Ba4ZrSnO8 (Cmmm)

This crystal was modelled from Ba2ZrO4 (I4/mmm) by replacing 50% of the Zr by Sn in an ordered pattern.

The geometry is from r2SCAN (VASP, 520 eV cutoff) under symmetry constraints. Single-point runs followed with the hybrid HSE06 (VASP).

Computing times, on virtual CPUs of a shared Intel Xeon server
Method | k-points | One run
r2SCAN (VASP) | 5×4×5 | 4.5 min on 4 CPUs
mBJ (VASP) | 5×4×5 | 10 min on 2 CPUs
SCAN+rVV10 (VASP) | 5×4×5 | 9.5 min on 2 CPUs
SOGGA11-X (VASP) | 3×3×3 | 10 min on 16 CPUs
HSE06 (VASP) | 3×3×3 | 10 min on 16 CPUs
HSE06+BSE (VASP) | 4×4×4 | 28 min on 16 CPUs
One run is the wall time to compute the 14-atom cell from scratch, at fixed geometry with those k-points, plus any analysis of its bands, orbitals and charges, which differs between methods. The time of a method with +BSE in its name includes its semilocal bands and screening, but not the run whose gap it borrows.

For the thermal conductivity, force constants were fitted to randomly displaced supercells, with k-meshes of their own, for the phonons' Boltzmann equation with three-phonon, four-phonon and isotope scattering. The crystal is perfect, ordered and at its 0 K volume, and conduction and scattering by electrons are left out. With r2SCAN or PBEsol, half of about 90 measured crystals came within a fifth and nine in ten within a factor of 2, not counting the softest and most anharmonic, for which no value is given. Heat that tunnels between modes is added, by Wigner's formula. Where no program gave Born charges under r2SCAN, PBEsol's were used, which in eleven tests changed a value by up to 4%. A random alloy can conduct several times less than an ordered one, and tens of times less if its masses differ widely. A learned potential lacks long-range dipole forces, and is typically 10 to 25% from DFT.

Orthorhombic, Cmmm (No. 65), with a = 5.895 Å, b = 13.432 Å, c = 5.893 Å
O 8o (0.250, 0, 0.249), 4j (0, 0.3424, 1/2), 4i (0, 0.1556, 0)
Sn 2a (0, 0, 0)
Zr 2c (0, 1/2, 1/2)
Ba 4j (0, 0.1468, 1/2), 4i (0, 0.3523, 0)

At 0 K, r2SCAN finds no imaginary vibration at the zone centre.

Property | Method and value
Band gap (eV) | r2SCAN gives 3.96, HSE06 gives 5.01
Formation energy (eV/atom) | r2SCAN gives −3.051
Volume per atom (Å³) | r2SCAN gives 16.67
Mean lattice thermal conductivity at 300 K (W/(m K)) | r2SCAN gives 4.57

In r2SCAN the gap is indirect; the valence edge is mainly O p; the conduction edge is mainly Ba d. SOGGA11-X typically makes a semiconductor's gap 1.6 eV too wide. The hybrid SOGGA11-X in the program VASP disagrees on the band gap, giving 6.97 eV. The machine-learned potential PET-OMat-S disagrees on the mean lattice thermal conductivity at 300 K, giving 3.30 W/(m K). Excitons were added by the Bethe-Salpeter equation (HSE06+BSE, in VASP), on PBEsol bands moved rigidly to the gap of HSE06. The equation's k-mesh and limited bands can put its refractive index 5% off, or 10% near the absorption edge. HSE06's gap is often 1 to 3 eV too narrow in a wide-gap crystal, and about 1 eV in a thin film, which puts the excitons too low by as much, and an index up to 15% too high. In HSE06+BSE, the mean refractive index at 589 nm is 2.14.